Relaxed structures: CsLiBr2

Films of CsLiBr2 with (100) faces were cut to different thicknesses. Each has the bulk's composition, and bare surfaces. Indices refer to the conventional cell of the ordered crystal (P4/nmm). The in-plane lattice was held at the bulk's, and all atoms relaxed.

CsLiBr2 (P4/nmm), relaxed in PBE (VASP):
{"group": "P4/nmm", "origin": 2, "cell": {"a": 5.229, "c": 10.124}, "sites": [["Br", "2a", 0.25, 0.75, 0], ["Br", "2c", 0.25, 0.25, 0.6677], ["Cs", "2c", 0.25, 0.25, 0.3025], ["Li", "2c", 0.25, 0.25, 0.9164]]}

CsLiBr2 (P4/nmm), relaxed in PBEsol (GPAW):
{"group": "P4/nmm", "origin": 2, "cell": {"a": 5.118, "c": 9.841}, "sites": [["Br", "2a", 0.25, 0.75, 0], ["Br", "2c", 0.25, 0.25, 0.663], ["Cs", "2c", 0.25, 0.25, 0.2998], ["Li", "2c", 0.25, 0.25, 0.9162]]}

The (100) surface of CsLiBr2 (P4/nmm), 7.8 Å film, relaxed in PBE (VASP):
12
Lattice="5.2287 0 0 0 10.1243 0 0 0 18.2286" pbc="T T F"
Br 2.614 0.204 6.418
Cs 0 3.097 6.601
Br 0 6.693 6.602
Li 0 9.128 6.723
Br 0 0.021 9.114
Li 2.614 0.819 9.114
Br 2.614 3.36 9.114
Cs 2.614 7.029 9.114
Li 0 9.128 11.505
Cs 0 3.097 11.627
Br 0 6.693 11.626
Br 2.614 0.204 11.811

The (100) surface of CsLiBr2 (P4/nmm), 10.5 Å film, relaxed in PBE (VASP):
16
Lattice="5.2287 0 0 0 10.1243 0 0 0 20.8429" pbc="T T F"
Br 2.614 0.246 6.322
Cs 0 3.17 6.609
Br 0 6.767 6.609
Li 0 9.211 6.722
Li 2.614 0.885 8.863
Br 0 0.073 9.096
Br 2.614 3.394 9.083
Cs 2.614 7.089 9.077
Br 2.614 10.052 11.747
Cs 0 3.036 11.766
Br 0 6.731 11.76
Li 0 9.239 11.98
Li 2.614 0.914 14.121
Br 2.614 3.358 14.234
Cs 2.614 6.955 14.234
Br 0 9.878 14.52

The (100) surface of CsLiBr2 (P4/nmm), 13.1 Å film, relaxed in PBE (VASP):
20
Lattice="5.2287 0 0 0 10.1243 0 0 0 23.4572" pbc="T T F"
Br 2.614 0.202 6.368
Cs 0 3.112 6.621
Br 0 6.709 6.616
Li 0 9.15 6.723
Li 2.614 0.826 8.968
Br 0 0.02 9.103
Br 2.614 3.353 9.105
Cs 2.614 7.044 9.094
Cs 0 3.036 11.729
Br 0 6.738 11.729
Li 0 9.245 11.729
Br 2.614 10.118 11.729
Br 0 0.02 14.354
Br 2.614 3.353 14.352
Cs 2.614 7.044 14.364
Li 2.614 0.826 14.49
Li 0 9.15 16.734
Cs 0 3.112 16.836
Br 0 6.709 16.841
Br 2.614 0.202 17.089

The (100) surface of CsLiBr2 (P4/nmm), 15.7 Å film, relaxed in PBE (VASP):
24
Lattice="5.2287 0 0 0 10.1243 0 0 0 26.0715" pbc="T T F"
Br 2.614 0.21 6.358
Cs 0 3.122 6.621
Br 0 6.72 6.614
Li 0 9.161 6.722
Li 2.614 0.842 8.942
Br 0 0.031 9.1
Br 2.614 3.365 9.103
Cs 2.614 7.054 9.087
Br 0 6.758 11.741
Br 2.614 10.122 11.713
Cs 0 3.055 11.751
Li 0 9.272 11.78
Li 2.614 0.852 14.292
Br 2.614 3.366 14.33
Cs 2.614 7.069 14.321
Br 0 0.003 14.358
Cs 0 3.07 16.984
Br 0 6.759 16.969
Br 2.614 10.093 16.971
Li 0 9.282 17.13
Li 2.614 0.963 19.349
Br 2.614 3.404 19.458
Cs 2.614 7.002 19.45
Br 0 9.914 19.713

The (100) surface of CsLiBr2 (P4/nmm), 15.7 Å film, relaxed in PBEsol (GPAW):
24
Lattice="5.117 0 0 0 9.8409 0 0 0 26.0715" pbc="T T F"
Br 2.558 0.212 6.488
Cs 0 3.012 6.813
Br 0 6.488 6.775
Li 0 8.924 6.788
Li 2.558 0.819 9.074
Br 0 0.04 9.184
Br 2.558 3.319 9.229
Cs 2.558 6.9 9.178
Br 2.558 0.009 11.736
Cs 0 2.95 11.796
Br 0 6.53 11.756
Li 0 9.02 11.777
Li 2.558 0.821 14.294
Br 2.558 3.311 14.315
Cs 2.558 6.891 14.276
Br 0 9.832 14.336
Br 0 6.522 16.842
Cs 0 2.941 16.893
Br 2.558 9.801 16.888
Li 0 9.022 16.998
Li 2.558 0.917 19.283
Br 2.558 3.353 19.297
Cs 2.558 6.829 19.259
Br 0 9.629 19.584
